Relaxed structures: GeSb2SeTe3

In a sheet of GeSb2SeTe3, one Te atom in 12 (next to 3 Sb) was replaced by Cl or As. All runs used one cell of 28 atoms, in which the atoms and the in-plane lattice relaxed.

Cl substituting for Te (next to 3 Sb) in a sheet of GeSb2SeTe3, 1 in 12, spin-polarized, relaxed in PBEsol (VASP):
28
Lattice="8.2844 0 0 -4.1422 7.1745 0 0 0 23.754" pbc="T T F"
Te 4.142 0.012 6.536
Te 2.081 3.581 6.536
Te 6.203 3.581 6.536
Cl 0 0 6.735
Sb 2.1 1.213 8.287
Sb 6.184 1.213 8.287
Sb 4.142 4.749 8.287
Sb 0 4.783 8.264
Se 4.142 2.391 9.878
Se 0 2.41 10.081
Se -2.055 5.97 10.081
Se 2.055 5.97 10.081
Sb 0 0 11.827
Sb -2.063 3.592 11.898
Sb 2.063 3.592 11.898
Sb 0 7.165 11.898
Te 2.044 1.18 13.638
Te 6.241 1.18 13.638
Te 0 4.783 13.644
Te 4.142 4.815 13.638
Ge 4.142 2.391 15.729
Ge 0 2.382 15.76
Ge -2.079 5.983 15.76
Ge 2.079 5.983 15.76
Te 0 0 17.183
Te 4.142 0.017 17.162
Te 2.086 3.579 17.162
Te 6.199 3.579 17.162

As substituting for Te (next to 3 Sb) in a sheet of GeSb2SeTe3, 1 in 12, relaxed in PBEsol (VASP):
28
Lattice="8.2004 0 0 -4.1002 7.1017 0 0 0 23.754" pbc="T T F"
Te -2.027 3.564 6.478
Te 2.027 3.564 6.478
Te 0 7.075 6.478
As 0 0 6.632
Sb 1.955 1.129 8.154
Sb 6.245 1.129 8.154
Sb 4.1 4.844 8.154
Sb 0 4.734 8.262
Se 0 2.364 10.071
Se -2.053 5.92 10.071
Se 2.053 5.92 10.071
Se 4.1 2.367 10.153
Sb 4.1 0.025 11.811
Sb 2.072 3.538 11.811
Sb 6.128 3.538 11.811
Sb 0 0 11.909
Te 2.065 1.192 13.673
Te 6.136 1.192 13.673
Te 0 4.734 13.661
Te 4.1 4.718 13.673
Ge 0 2.387 15.781
Ge 4.1 2.367 15.841
Ge -2.033 5.908 15.781
Ge 2.033 5.908 15.781
Te 0 0 17.213
Te -2.04 3.557 17.258
Te 2.04 3.557 17.258
Te 0 7.09 17.258
